Crystal record: CuAl2Se4 (Fd-3m)

This crystal was modelled from CuCr2Se4 (Fd-3m) by replacing Cr by Al.

Method
We optimised the atoms and lattice with plane-wave PBEsol in VASP, keeping the symmetry. For comparison we relaxed it with the machine-learned potential SevenNet-l3i5.

Computing times, on virtual CPUs of a shared server
Method | k-points | One run
PBEsol (VASP) | 5×5×5 | not given
SCAN (GPAW) | 5×5×5 | 7.5 min on 4 CPUs
HSE06 (VASP) | 3×3×3 | not given
SevenNet-l3i5 | n/a | under 1 s on 1 CPU
One run is the wall time to compute the 14-atom cell from scratch, at fixed geometry with those k-points, plus any analysis of its bands, orbitals and charges, which differs between methods.

The density of states is a broadened average over interpolated bands, and can be 20% or more from the value at the Fermi level itself. The orbitals' densities at the program's own Fermi level add up to more than the PBEsol density of states. Two such values in three are over 10% too low, and some by half.

Properties
Property | Method and value
Formation energy (eV/atom) | PBEsol gives −0.634, SevenNet-l3i5 gives −0.648
Volume per atom (Å³) | PBEsol gives 20.19, SevenNet-l3i5 gives 20.96
Bulk modulus (GPa) | PBEsol gives 78, SevenNet-l3i5 gives 70
Density of states within 0.4 eV of E_F (states/eV per atom) | PBEsol gives 0.47
Shear modulus (GPa) | PBEsol gives 25, SevenNet-l3i5 gives 21
Debye temperature from elasticity (K) | PBEsol gives 275, SevenNet-l3i5 gives 251
Highest phonon at Γ (cm⁻¹) | PBEsol gives 307, SevenNet-l3i5 gives 289

It has no band gap in PBEsol, and the states at the Fermi level are mainly Se p and Cu d.

Stability
At 0 K, PBEsol finds no imaginary vibration at the zone centre.

Structure
Cubic, Fd-3m (No. 227, origin choice 1), with a = 10.419 Å
Al 16c (0.1250, 0.1250, 0.1250)
Cu 8b (0, 0, 1/2)
Se 32e (0.1311, 0.1311, 0.3689)